Relaxed structures: AlGa2P3

In AlGa2P3, every P atom was replaced by N, As or Sb. Each began in the structure of AlGa2P3, and the atoms and the lattice relaxed within its symmetry.

AlGa2As3 (I-4m2), held on the lattice of AlGa2P3, relaxed in PBEsol (VASP):
{"group": "I-4m2", "cell": {"a": 3.855, "c": 16.332}, "sites": [["Al", "2b", 0, 0, 0.5], ["As", "2d", 0, 0.5, 0.75], ["As", "4f", 0, 0.5, 0.0835], ["Ga", "4e", 0, 0, 0.1669]]}
